Crystal record: Ir4Rh3 (I4/mmm)

The starting structure is a calculated one from the Alexandria database (agm005533809).

Structure relaxed by r2SCAN in the program VASP. Relaxed separately: the machine-learned potential MACE-MPA-0.

Computing times, on virtual CPUs of a shared Intel Xeon server
Method | k-points | One run
r2SCAN (VASP) | 13×13×13 | 2.8 min on 6 CPUs
MACE-MPA-0 | n/a | under 1 s on 1 CPU
One run is the wall time to compute the 7-atom cell from scratch, at fixed geometry with those k-points, plus any analysis of its bands, orbitals and charges, which differs between methods.

The density of states is a broadened average over interpolated bands, and can be 20% or more from the value at the Fermi level itself.

The crystal is tetragonal (I4/mmm). Its primitive cell in JSON:
{"lattice_angstrom": [[0.0, -2.7099, 0.0], [-2.7099, 0.0, 0.0], [1.3549, -1.3549, -13.4191]], "species": ["Rh", "Rh", "Rh", "Ir", "Ir", "Ir", "Ir"], "fractional": [[0.0, 0.0, 0.0], [0.286, 0.714, 0.4279], [0.714, 0.286, 0.5721], [0.1429, 0.8571, 0.7143], [0.8571, 0.1429, 0.2857], [0.4278, 0.5722, 0.1443], [0.5722, 0.4278, 0.8557]]}

Property | Method and value
Formation energy (eV/atom) | r2SCAN gives −0.013, MACE-MPA-0 gives −0.015
Volume per atom (Å³) | r2SCAN gives 14.08, MACE-MPA-0 gives 14.27
Bulk modulus (GPa) | MACE-MPA-0 gives 370
Density of states at E_F (states/eV per atom) | r2SCAN gives 0.96
Highest phonon at Γ (cm⁻¹) | MACE-MPA-0 gives 206

It has no band gap in r2SCAN, and the states at the Fermi level are mainly Ir d and Rh d.

At 0 K, PBEsol in the program VASP finds no imaginary vibration at the zone centre.